Relaxed structures: BaSr5SSe3Te2

In BaSr5SSe3Te2, every Se atom was replaced by O or Po. Each began in the structure of BaSr5SSe3Te2, and the atoms and the lattice relaxed within its symmetry.

BaSr5SSe3Te2 (Cm), relaxed in GAM (VASP):
{"group": "Cm", "cell": {"a": 20.238, "b": 4.616, "c": 9.276, "beta": 103.25}, "sites": [["Ba", "2a", 0.0026, 0.5, 0.262], ["S", "2a", 0.4994, 0.5, 0.5091], ["Se", "2a", 0.1698, 0.5, 0.3383], ["Se", "2a", 0.3342, 0, 0.6643], ["Se", "2a", 0.4995, 0.5, 0.9912], ["Sr", "2a", 0.1611, 0, 0.0905], ["Sr", "2a", 0.1646, 0, 0.5729], ["Sr", "2a", 0.3374, 0.5, 0.4308], ["Sr", "2a", 0.3381, 0.5, 0.9055], ["Sr", "2a", 0.4971, 0, 0.739], ["Te", "2a", 0.1664, 0.5, 0.8305], ["Te", "2a", 0.3297, 0, 0.1658]]}

BaSr5SO3Te2 (Cm), relaxed in PBEsol (our DFT code):
{"group": "Cm", "cell": {"a": 18.849, "b": 3.945, "c": 8.204, "beta": 91.18}, "sites": [["Ba", "2a", 0.4925, 0, 0.2199], ["O", "2a", 0.0042, 0, 0.9897], ["O", "2a", 0.1235, 0.5, 0.2368], ["O", "2a", 0.3779, 0, 0.7689], ["S", "2a", 0.0008, 0, 0.5103], ["Sr", "2a", 0.0048, 0.5, 0.7762], ["Sr", "2a", 0.142, 0, 0.0445], ["Sr", "2a", 0.1503, 0, 0.4411], ["Sr", "2a", 0.3501, 0.5, 0.5607], ["Sr", "2a", 0.3557, 0.5, 0.9506], ["Te", "2a", 0.1918, 0.5, 0.7491], ["Te", "2a", 0.3064, 0, 0.2521]]}

BaSr5SO3Te2 (Cm), relaxed in r2SCAN (our DFT code):
{"group": "Cm", "cell": {"a": 19.074, "b": 4.0, "c": 8.28, "beta": 91.08}, "sites": [["Ba", "2a", 0.0071, 0.5, 0.7801], ["O", "2a", 0.1219, 0.5, 0.2303], ["O", "2a", 0.3766, 0, 0.7644], ["O", "2a", 0.4964, 0.5, 0.0109], ["S", "2a", 0.4992, 0.5, 0.4891], ["Sr", "2a", 0.1437, 0, 0.0494], ["Sr", "2a", 0.1498, 0, 0.4386], ["Sr", "2a", 0.3499, 0.5, 0.5593], ["Sr", "2a", 0.358, 0.5, 0.9557], ["Sr", "2a", 0.4956, 0, 0.2234], ["Te", "2a", 0.1933, 0.5, 0.7473], ["Te", "2a", 0.3086, 0, 0.2514]]}

BaSr5SO3Te2 (Cm), relaxed in GAM (VASP):
{"group": "Cm", "cell": {"a": 19.456, "b": 4.064, "c": 8.4, "beta": 90.63}, "sites": [["Ba", "2a", 0.0055, 0.5, 0.7773], ["O", "2a", 0.1219, 0.5, 0.2287], ["O", "2a", 0.377, 0, 0.7653], ["O", "2a", 0.4952, 0.5, 0.0095], ["S", "2a", 0.4991, 0.5, 0.4883], ["Sr", "2a", 0.1446, 0, 0.0476], ["Sr", "2a", 0.1487, 0, 0.4407], ["Sr", "2a", 0.3506, 0.5, 0.5587], ["Sr", "2a", 0.3594, 0.5, 0.9593], ["Sr", "2a", 0.4972, 0, 0.2255], ["Te", "2a", 0.1922, 0.5, 0.7457], ["Te", "2a", 0.3087, 0, 0.2532]]}

BaSr5SPo3Te2 (Cm), relaxed in PBEsol (our DFT code):
{"group": "Cm", "cell": {"a": 20.466, "b": 4.674, "c": 9.4, "beta": 103.38}, "sites": [["Ba", "2a", 0.4994, 0, 0.7293], ["Po", "2a", 0.0008, 0, 0.0091], ["Po", "2a", 0.1689, 0.5, 0.336], ["Po", "2a", 0.3271, 0, 0.6616], ["S", "2a", 0.4995, 0.5, 0.4916], ["Sr", "2a", 0.0002, 0.5, 0.2713], ["Sr", "2a", 0.1564, 0, 0.5798], ["Sr", "2a", 0.1682, 0, 0.0819], ["Sr", "2a", 0.3338, 0.5, 0.9204], ["Sr", "2a", 0.3419, 0.5, 0.4164], ["Te", "2a", 0.169, 0.5, 0.8334], ["Te", "2a", 0.3347, 0, 0.1691]]}

BaSr5SPo3Te2 (Cm), relaxed in r2SCAN (our DFT code):
{"group": "Cm", "cell": {"a": 20.773, "b": 4.745, "c": 9.536, "beta": 103.33}, "sites": [["Ba", "2a", 0.4996, 0, 0.7297], ["Po", "2a", 0.0006, 0, 0.0092], ["Po", "2a", 0.1682, 0.5, 0.3359], ["Po", "2a", 0.3278, 0, 0.6619], ["S", "2a", 0.4997, 0.5, 0.4911], ["Sr", "2a", 0.157, 0, 0.5797], ["Sr", "2a", 0.1679, 0, 0.0822], ["Sr", "2a", 0.3339, 0.5, 0.9203], ["Sr", "2a", 0.3415, 0.5, 0.4165], ["Sr", "2a", 0.5, 0, 0.2706], ["Te", "2a", 0.1691, 0.5, 0.8333], ["Te", "2a", 0.3346, 0, 0.1695]]}

BaSr5SPo3Te2 (Cm), relaxed in GAM (VASP):
{"group": "Cm", "cell": {"a": 21.208, "b": 4.839, "c": 9.739, "beta": 103.41}, "sites": [["Ba", "2a", 0.5, 0, 0.7287], ["Po", "2a", 0.0004, 0, 0.0089], ["Po", "2a", 0.1677, 0.5, 0.336], ["Po", "2a", 0.3285, 0, 0.6614], ["S", "2a", 0.4997, 0.5, 0.4919], ["Sr", "2a", 0.156, 0, 0.5794], ["Sr", "2a", 0.1677, 0, 0.0815], ["Sr", "2a", 0.3336, 0.5, 0.9207], ["Sr", "2a", 0.3432, 0.5, 0.4163], ["Sr", "2a", 0.4997, 0, 0.2724], ["Te", "2a", 0.1688, 0.5, 0.8327], ["Te", "2a", 0.3348, 0, 0.1701]]}
